Relaxed structures: SnGeSe2

Biaxial strain was applied to SnGeSe2 in the (010) plane. Positive strain is tensile. Indices refer to the conventional cell of the ordered crystal (Pmn21). The atoms and the rest of the lattice relaxed, so that the only stress is the imposed one.

SnGeSe2 (Pmn21), -0.8% biaxial strain in the (010) plane, relaxed in rev-vdW-DF2 (VASP):
{"group": "Pmn2_1", "cell": {"a": 4.001, "b": 11.321, "c": 4.417}, "sites": [["Ge", "2a", 0, 0.6224, 0.1189], ["Se", "2a", 0, 0.3985, 0.0023], ["Se", "2a", 0, 0.8924, 0.4705], ["Sn", "2a", 0, 0.1379, 0.4083]]}

SnGeSe2 (Pmn21), +0.8% biaxial strain in the (010) plane, relaxed in rev-vdW-DF2 (VASP):
{"group": "Pmn2_1", "cell": {"a": 4.065, "b": 11.236, "c": 4.488}, "sites": [["Ge", "2a", 0, 0.6232, 0.1247], ["Se", "2a", 0, 0.3989, 0.9977], ["Se", "2a", 0, 0.8912, 0.4757], ["Sn", "2a", 0, 0.1376, 0.4018]]}

SnGeSe2 (Pmn21), +1.6% biaxial strain in the (010) plane, relaxed in rev-vdW-DF2 (VASP):
{"group": "Pmn2_1", "cell": {"a": 4.097, "b": 11.195, "c": 4.524}, "sites": [["Ge", "2a", 0, 0.6235, 0.1268], ["Se", "2a", 0, 0.3991, 0.9948], ["Se", "2a", 0, 0.8909, 0.4792], ["Sn", "2a", 0, 0.1376, 0.3992]]}

SnGeSe2 (Pmn21), +1.6% biaxial strain in the (010) plane, relaxed in LDA (CP2K):
{"group": "Pmn2_1", "cell": {"a": 4.012, "b": 10.838, "c": 4.446}, "sites": [["Ge", "2a", 0, 0.6272, 0.1299], ["Se", "2a", 0, 0.3989, 0.9958], ["Se", "2a", 0, 0.8898, 0.479], ["Sn", "2a", 0, 0.141, 0.3953]]}

SnGeSe2 (Pmn21), +1.6% biaxial strain in the (010) plane, other dimensions held, relaxed in rev-vdW-DF2 (VASP):
{"group": "Pmn2_1", "cell": {"a": 4.097, "b": 11.28, "c": 4.524}, "sites": [["Ge", "2a", 0, 0.6222, 0.1267], ["Se", "2a", 0, 0.3993, 0.9961], ["Se", "2a", 0, 0.8914, 0.4781], ["Sn", "2a", 0, 0.1365, 0.3991]]}
